Computed properties of HfHgSe2 (P3m1)

This crystal was modelled from HfHgS2 (P3m1) by replacing S by Se.

r2SCAN: meta-GGA DFT (VASP), gave the structure
HSE06: hybrid DFT (VASP), at the r2SCAN geometry
PBEsol: plane-wave DFT (VASP), relaxed for itself

Computing times, on virtual CPUs of a shared Intel Xeon server
Method | k-points | One run
r2SCAN (VASP) | 12×12×4 | not given
r2SCAN (GPAW) | 12×12×4 | 2.1 min on 4 CPUs
PBEsol (VASP) | 12×12×4 | not given
rSCAN (GPAW) | 12×12×4 | 3.2 min on 2 CPUs
TASK (GPAW) | 12×12×4 | 2.7 min on 2 CPUs
HSE06 (VASP) | 12×12×4 | not given
M06-2X (VASP) | 7×7×2 | not given
RPA@r2SCAN (VASP) | n/a | not given
One run is the wall time to compute the 4-atom cell from scratch, at fixed geometry with those k-points, plus any analysis of its bands, orbitals and charges, which differs between methods. HSE06 (VASP) takes its exact exchange from every second k-point along each axis. The RPA's time for a cell covers about twenty starts of its program, on the primitive cell and several k-meshes, which count as one run.

Spin-orbit coupling is left out of the properties listed below, though the crystal holds Hg.

Property | r2SCAN | HSE06 | PBEsol
Band gap (eV) | 0.67 | 0.80 | 0.24
Formation energy (eV/atom) | −1.136 | n/a | −0.941
Volume per atom (Å³) | 29.71 | n/a | 27.12
Harmonic-mean electron mass (m_e) | 0.436 | n/a | n/a
Harmonic-mean hole mass (m_e) | 0.88 | n/a | n/a
Highest TO phonon at Γ (cm⁻¹) | 226 | n/a | 224

In r2SCAN the gap is indirect; the valence edge is mainly Hg s; the conduction edge is mainly Hf d. In GPAW, r2SCAN gives a band gap of 0.53 eV. M06-2X typically makes a semiconductor's gap 2.3 eV too wide. The hybrid M06-2X in the program VASP disagrees on the band gap, giving 2.43 eV. TASK in the program GPAW disagrees on the band gap, giving 1.11 eV.

At 0 K, r2SCAN finds a vibration that is very soft or unstable. The RPA's numerical error is about 5 meV per atom in a crystal with a clear gap and 15 in one without, or at times three times that, so it doesn't resolve smaller differences. In RPA@r2SCAN (VASP), at the r2SCAN geometry, this crystal's formation energy from the elements is −1.073 eV/atom.

The crystal is trigonal, P3m1 (No. 156), with a = 3.741 Å, c = 9.806 Å. Its sites are Se 1a (0, 0, 0.639), 1c (2/3, 1/3, 0.320); Hf 1b (1/3, 2/3, 0.480); Hg 1a (0, 0, 0.006). Hf has 6 Se at 2.66 to 2.67 Å.